Computed properties of La4PdAg3 (P4/mmm)

This crystal was modelled from Sc4PdAg3 (P4/mmm) by replacing Sc by La.

How was it computed?
r2SCAN: meta-GGA DFT (our DFT code), gave the structure
HSE06: hybrid DFT (our DFT code), at the r2SCAN geometry
PBEsol: plane-wave DFT (our DFT code), relaxed for itself
MACE-MPA-0: machine-learned potential, relaxed for itself

Computing times, on virtual CPUs of a shared AMD EPYC server
Method | k-points | One run
r2SCAN (our DFT code) | 11×11×3 | 66 s on 1 CPU
PBEsol (our DFT code) | 11×11×3 | 44 s on 1 CPU
r2SCAN+SOC (VASP) | 11×11×3 | not given
MS2 (VASP) | 11×11×3 | not given
HSE06 (our DFT code) | 9×9×3 | 46 s on 8 CPUs
HSE12s (our DFT code) | 9×9×3 | 50 s on 8 CPUs
MACE-MPA-0 | n/a | under 1 s on 1 CPU
One run is the wall time to compute the 8-atom cell from scratch, at fixed geometry with those k-points, plus any analysis of its bands, orbitals and charges, which differs between methods.

HSE06 tends to make a metal's bands too wide and its moments too large, so a GGA is often nearer to measurement. The density of states is a broadened average over interpolated bands, and can be 20% or more from the value at the Fermi level itself.

Where are the atoms?
The crystal is tetragonal (P4/mmm). Its primitive cell in POSCAR format:
La4PdAg3
1.0
3.7623 0 0
0 3.7623 0
0 0 15.2454
La Pd Ag
4 1 3
Direct
0 0 0.1146
0 0 0.8854
0 0 0.3719
0 0 0.6281
0.5 0.5 0
0.5 0.5 0.5
0.5 0.5 0.2465
0.5 0.5 0.7535

What does the calculation predict?
Property | Method and value
Formation energy (eV/atom) | r2SCAN gives −0.388, PBEsol gives −0.341, MACE-MPA-0 gives −0.400
Volume per atom (Å³) | r2SCAN gives 26.97, PBEsol gives 25.68, MACE-MPA-0 gives 27.29
Bulk modulus (GPa) | PBEsol gives 62, MACE-MPA-0 gives 50
Density of states at E_F (states/eV per atom) | r2SCAN gives 0.93, HSE06 gives 0.77, PBEsol gives 1.07
Shear modulus (GPa) | PBEsol gives 13, MACE-MPA-0 gives 15
Debye temperature from elasticity (K) | PBEsol gives 147, MACE-MPA-0 gives 159

It has no band gap in r2SCAN. It has none in HSE06 or HSE12s either. LDA in the program GPAW has no result, as it didn't converge within the allowed steps.

What is known of its stability?
At 0 K, PBEsol finds an imaginary vibration in a supercell of 256 atoms, which may only come from too few k-points.